Relaxed structures from a DFT study of interstitial As in CeO2 (Fm-3m)

They can include metastable forms and reference structures, such as a clean host or a free molecule. Learned potentials proposed many of the starting structures, and made any amorphous part.

A periodic cell (AsCe20O40, charge -1), relaxed in HSE06:
61
Lattice="-2.7188 5.4377 8.1565 8.1565 5.4377 2.7188 -8.1565 5.4377 -2.7188" pbc="T T T"
O -4.174 4.102 -1.367
O -6.628 6.695 -1.231
Ce -2.883 2.801 -0.078
Ce -5.459 5.449 0.025
Ce -0.034 5.5 0.033
Ce -2.716 8.169 -0.001
As -0.149 2.58 0.157
O -1.223 1.526 1.226
O -4.159 4.066 1.348
O -4.093 6.808 1.342
O 1.301 6.811 1.336
O -1.37 6.923 1.347
O -4.071 9.518 1.345
O 1.315 9.451 1.342
O 4.003 6.833 1.373
O -1.377 9.613 1.382
O 1.509 4.183 1.516
O -1.481 4.3 1.453
O -6.823 6.835 1.454
Ce -2.732 5.47 2.716
Ce 2.737 5.456 2.733
Ce -5.425 8.156 2.74
Ce -0.01 8.172 2.726
Ce -2.736 10.856 2.729
Ce 0.066 2.792 2.89
O -4.078 6.817 4.019
O -1.366 6.813 4.042
O -4.041 9.509 4.006
O -1.37 12.212 4.036
O -1.338 4.065 4.139
O 1.382 6.834 4.076
O 4.131 6.799 4.104
O -9.49 9.411 4.081
O -6.774 9.496 4.106
O -1.378 9.508 4.111
O 1.31 9.537 4.093
O -4.062 12.229 4.076
O 1.389 4.105 4.164
Ce -2.742 8.12 5.395
Ce 2.713 8.161 5.442
Ce -5.439 10.887 5.426
Ce -2.722 13.555 5.422
Ce 0.026 5.443 5.454
Ce -0.022 10.844 5.463
O -4.192 6.67 6.62
O -4.224 9.604 6.644
O -1.232 6.648 6.692
O 1.407 6.817 6.807
O -1.398 9.464 6.846
O 1.33 9.493 6.788
O 4.069 9.498 6.79
O -4.032 12.243 6.816
O -1.355 12.177 6.773
O 1.353 12.211 6.829
O -6.721 12.268 6.792
Ce 2.715 10.856 8.139
Ce -0.013 13.56 8.145
Ce -2.654 16.156 8.089
Ce 0.061 8.132 8.209
O 4.136 9.441 9.516
O 1.425 9.515 9.502

A periodic cell (AsCe20O40, charge +1), relaxed in DD-RSH-CAM:
61
Lattice="-2.7188 5.4377 8.1565 8.1565 5.4377 2.7188 -8.1565 5.4377 -2.7188" pbc="T T T"
O -6.82 6.758 -1.392
O -4.098 6.806 -1.338
Ce -2.744 2.711 -0.028
Ce -5.444 5.423 0.008
Ce -2.689 8.143 -0.023
O -4.082 4.04 1.328
O -1.358 4.017 1.327
O -6.788 6.724 1.303
O -3.94 6.689 1.306
O -1.299 6.771 1.314
O -4.033 9.532 1.295
O -1.342 9.501 1.35
O 1.366 4.053 1.416
O 1.368 6.767 1.385
O 4.015 6.781 1.426
O 1.363 9.481 1.387
Ce -0.043 2.606 2.504
Ce -2.661 5.374 2.706
Ce 2.774 5.455 2.741
Ce -5.107 8.018 2.726
Ce -0.027 8.193 2.711
As -7.823 8.534 2.703
Ce -2.711 10.89 2.74
O -1.406 4.08 4.041
O 1.425 6.83 4.035
O 6.79 6.766 4.022
O -1.406 6.941 3.992
O -6.941 9.394 3.958
O -1.399 12.224 4.002
O -3.973 6.681 4.148
O 4.102 6.781 4.099
O -9.591 9.526 4.116
O 1.355 9.507 4.095
O -4.054 9.56 4.143
O -1.351 9.559 4.096
O -4.082 12.232 4.086
O 1.233 3.952 4.178
Ce -0.108 5.804 5.441
Ce 2.739 8.167 5.426
Ce 0.007 10.825 5.439
Ce -2.768 13.588 5.407
Ce -2.755 8.226 5.487
Ce -5.42 10.939 5.472
O -6.803 9.499 6.73
O -4.154 6.799 6.793
O -1.469 6.934 6.845
O -4.092 9.538 6.816
O 1.343 9.503 6.785
O 4.057 9.476 6.776
O -1.356 9.559 6.819
O -4.125 12.224 6.757
O -1.435 12.227 6.841
O 1.391 6.842 6.876
O 1.338 12.166 6.868
Ce 2.712 10.856 8.13
Ce 0.02 8.203 8.198
Ce -2.711 10.883 8.151
Ce -0.09 13.514 8.334
O 1.357 9.525 9.499
O 4.057 9.495 9.492
Ce 5.41 10.842 10.824

A periodic cell (AsCe20O40, net moment 1 μB), relaxed in DD-RSH-CAM:
61
Lattice="-2.7188 5.4377 8.1565 8.1565 5.4377 2.7188 -8.1565 5.4377 -2.7188" pbc="T T T"
O -6.842 6.789 -1.445
O -4.105 6.816 -1.363
Ce -2.745 2.708 -0.023
Ce -5.451 5.417 -0.001
Ce -2.707 8.143 -0.018
O -6.782 6.673 1.226
O -1.35 4.018 1.295
O -3.967 6.697 1.299
O -1.327 6.78 1.334
O -4.039 9.525 1.317
O -4.08 4.033 1.358
O 1.359 4.04 1.39
O 4.054 4.075 1.353
O -1.364 9.499 1.357
O 1.312 9.544 1.447
O 1.32 6.706 1.45
O 4.084 6.73 1.489
Ce -0.042 2.613 2.499
Ce -2.675 5.371 2.692
Ce 2.76 5.442 2.738
Ce -5.139 8 2.73
Ce -0.01 8.191 2.708
As -7.786 8.607 2.706
Ce -2.722 10.886 2.74
O -6.856 9.485 3.94
O -1.447 4.131 3.978
O 6.763 6.768 4.033
O -1.388 12.257 3.997
O 1.256 3.975 4.115
O -3.938 6.703 4.128
O 1.37 6.796 4.105
O 4.068 6.778 4.132
O -1.347 6.917 4.052
O -4.038 9.548 4.13
O 1.36 9.473 4.125
O -9.67 9.644 4.094
O -1.345 9.568 4.091
O -4.091 12.229 4.113
Ce -0.126 5.781 5.443
Ce 2.722 8.158 5.445
Ce 0.023 10.849 5.438
Ce -2.754 13.599 5.411
Ce -2.744 8.235 5.478
Ce -5.424 10.923 5.487
O -4.106 6.812 6.792
O 1.34 6.796 6.835
O -1.402 6.921 6.777
O -4.067 9.537 6.793
O 1.34 9.455 6.799
O 4.043 9.473 6.797
O -6.736 9.556 6.798
O -1.348 9.555 6.815
O -4.133 12.227 6.78
O -1.466 12.2 6.764
O 1.434 12.058 6.851
Ce 0.017 8.202 8.186
Ce 2.715 10.847 8.15
Ce -2.707 10.889 8.152
Ce -0.059 13.529 8.306
O 4.027 9.479 9.508
Ce 5.399 10.843 10.838

A periodic cell (AsCe20O40, charge -1), relaxed in DD-RSH-CAM:
61
Lattice="-2.7188 5.4377 8.1565 8.1565 5.4377 2.7188 -8.1565 5.4377 -2.7188" pbc="T T T"
O -6.825 6.926 -1.469
O -4.11 6.832 -1.359
Ce -2.877 2.78 -0.064
Ce -5.47 5.425 0.037
Ce -0.004 5.462 0.037
Ce -2.746 8.117 0.016
As -0.001 2.323 0.401
O -4.226 4.132 1.347
O -4.076 6.8 1.329
O -1.364 6.865 1.331
O -4.092 9.498 1.331
O 1.506 4.231 1.393
O -1.459 4.276 1.435
O -6.755 6.779 1.4
O 1.295 6.844 1.364
O -1.437 9.497 1.405
O 1.377 9.496 1.431
Ce -2.721 5.475 2.715
Ce 2.714 5.46 2.713
Ce -5.421 8.169 2.733
Ce -0.015 8.16 2.73
Ce -2.76 10.822 2.739
Ce -0.022 2.868 3.021
O -4.077 6.838 4.007
O -1.367 6.838 4.028
O 6.911 6.861 4.03
O -4.055 9.525 4.024
O 1.36 6.84 4.081
O -9.436 9.359 4.06
O -6.748 9.531 4.109
O -1.393 9.522 4.103
O 1.293 9.533 4.097
O -4.071 12.218 4.099
O -1.41 12.194 4.133
O -1.427 4.178 4.215
O 1.415 4.173 4.198
O 4.078 6.764 4.154
Ce -2.694 8.137 5.429
Ce 2.738 8.164 5.415
Ce -5.424 10.858 5.449
Ce -0.029 10.861 5.447
Ce -2.759 13.525 5.428
Ce 0.025 5.488 5.484
O -4.144 6.698 6.589
O -1.218 6.769 6.666
O -4.043 9.541 6.692
O -6.87 9.604 6.742
O 1.437 6.851 6.816
O -1.283 9.492 6.798
O 1.396 9.536 6.768
O 4.074 9.505 6.75
O -4.099 12.178 6.817
O -1.386 12.166 6.824
O 1.351 12.248 6.792
Ce -2.723 16.01 8.039
Ce 0.217 8.251 8.116
Ce 2.747 10.897 8.115
Ce -0.001 13.565 8.149
O 4.054 9.357 9.433
O 1.431 9.523 9.477
O 1.249 12.207 9.474
